Trigonal Ga4P3Bi from first principles

This crystal was derived from Ga4P3Sb (R3m; itself made from GaP by substitution) by replacing Sb by Bi.

The geometry is from r2SCAN (our DFT code, 500 eV cutoff) under symmetry constraints. Values from PBEsol (our DFT code) and the machine-learned potential PET-OMAD-S follow a separate relaxation.

Computing times, on virtual CPUs of a shared AMD EPYC server
Method | k-points | One run
r2SCAN (our DFT code) | 11×11×11 | 3.2 min on 1 CPU
r2SCAN (VASP) | 11×11×11 | not given
PBEsol (our DFT code) | 11×11×11 | 2.2 min on 1 CPU
TPSS (VASP) | 11×11×11 | not given
HSE06 (our DFT code) | 10×10×10 | 2 min on 16 CPUs
PET-OMAD-S | n/a | under 1 s on 1 CPU
One run is the wall time to compute the 8-atom cell from scratch, at fixed geometry with those k-points, plus any analysis of its bands, orbitals and charges, which differs between methods.

The formation energy's elemental references include orthorhombic P. The density of states is a broadened average over interpolated bands, and can be 20% or more from the value at the Fermi level itself.

data_Ga4P3Bi
_symmetry_space_group_name_H-M 'R3m'
_symmetry_Int_Tables_number 160
_cell_length_a 3.998
_cell_length_b 3.998
_cell_length_c 39.632
_cell_angle_alpha 90
_cell_angle_beta 90
_cell_angle_gamma 120
loop_
_atom_site_label
_atom_site_fract_x
_atom_site_fract_y
_atom_site_fract_z
P1 0 0 0.0674
P2 0 0 0.8125
P3 0 0 0.5576
Ga1 0 0 0.0084
Ga2 0 0 0.7527
Ga3 0 0 0.4976
Ga4 0 0 0.2424
Bi1 0 0 0.3114

At 0 K, PBEsol finds no imaginary vibration at the zone centre.

Formation energy (eV/atom): r2SCAN gives −0.294, PBEsol gives −0.201, PET-OMAD-S gives −0.215
Volume per atom (Å³): r2SCAN gives 22.86, PBEsol gives 22.66, PET-OMAD-S gives 22.51
Bulk modulus (GPa): PBEsol gives 65, PET-OMAD-S gives 66
Density of states at E_F (states/eV per atom): r2SCAN gives 0.10, PBEsol gives 0.17
Highest phonon at Γ (cm⁻¹): PBEsol gives 355, PET-OMAD-S gives 358

It has no band gap in r2SCAN, and the states at the Fermi level are mainly Ga p, Ga s and Bi p. It has none in HSE06 either. The tight-binding model GFN1-xTB disagrees on the volume per atom, giving 25.80 Å³.